Computed properties of Hf2GaSi3 (R-3m)

Hf2GaSi3 was modelled from Hf2GaAl3 (R-3m) by replacing Al by Si.

Method
We optimised the atoms and lattice with plane-wave r2SCAN in our DFT code, keeping the symmetry. For comparison we relaxed it with PBEsol (our DFT code).

Computing times, on virtual CPUs of a shared Intel Xeon server
Method | k-points | One run
r2SCAN (our DFT code) | 9×9×9 | 73 s on 1 CPU
PBEsol (our DFT code) | 9×9×9 | 47 s on 1 CPU
v2-sregTM (VASP) | 9×9×9 | not given
MS2 (GPAW) | 9×9×9 | not given
HSE06 (our DFT code) | 7×7×7 | 49 s on 4 CPUs
One run is the wall time to compute the 6-atom cell from scratch, at fixed geometry with those k-points, plus any analysis of its bands, orbitals and charges, which differs between methods.

The plasma energy is the unscreened one, from the bands' slopes on the Fermi surface, which was sampled on a fine grid of its own, and not on the k-mesh. It is not the plasmon's energy, which is shifted by transitions between bands. Among metals that have been measured, Drude fits to optical data mostly come within 10% of such values for simple and noble metals. They are up to about 40% lower for transition metals and their compounds, and lower still for strongly correlated ones. The mean over directions is a root mean square. Spin-orbit coupling can matter with Hf: in tests on metals with 5d elements, it lowered the plasma energy by 5% typically and 17% at most. The resistivity is only the part that phonons cause in a perfect, ordered crystal, by the Boltzmann equation with harmonic phonons and no thermal expansion. In tests, half of 74 compounds measured 1.1 to 2 times r2SCAN's value, or 1.2 to 2.1 times PBEsol's, in part from their defects. A quarter measured more, carbides often several times as much, and a few about a third less than was computed. Spin-orbit coupling is left out, and can matter with Hf: in tests with Ta, W, Re, Ir and Pt, leaving it out put the resistivity 4 to 36% low. With a mean free path under about 3 nm a real metal's resistivity begins to saturate. That is left out, and may be why PBEsol puts titanium's and vanadium's about 25% high. Vanadium's is 60% high in r2SCAN, which makes its coupling too strong. The mean over directions is the inverse of the mean conductivity, and is near a polycrystal's value.

Structure
The crystal is trigonal (R-3m). Its primitive cell in POSCAR format:
Hf2GaSi3
1.0
2.5493 1.4718 4.1246
-2.5493 1.4718 4.1246
0 -2.9436 4.1246
Si Ga Hf
3 1 2
Direct
0 0 0.5
0.5 0 0
0 0.5 0
0 0 0
0.3755 0.3755 0.3755
0.6245 0.6245 0.6245

Properties
Property | r2SCAN | PBEsol
Formation energy (eV/atom) | −0.136 | −0.251
Volume per atom (Å³) | 15.48 | 15.39
Resistivity from phonons at 300 K (mean over directions), in μΩ cm | 40.9 | 45.4
Drude plasma energy (mean over directions), in eV | 5.46 | 5.30

It has no band gap in r2SCAN. It has none in HSE06 either. Local-orbital optB88-vdW in the program CP2K disagrees on the formation energy, giving −0.013 eV/atom.

Stability
At 0 K, r2SCAN finds no imaginary vibration in a supercell of 48 atoms, though the machine-learned potential PET-OMAD-S finds it unstable, with imaginary vibration at the zone centre (down to 36i cm⁻¹).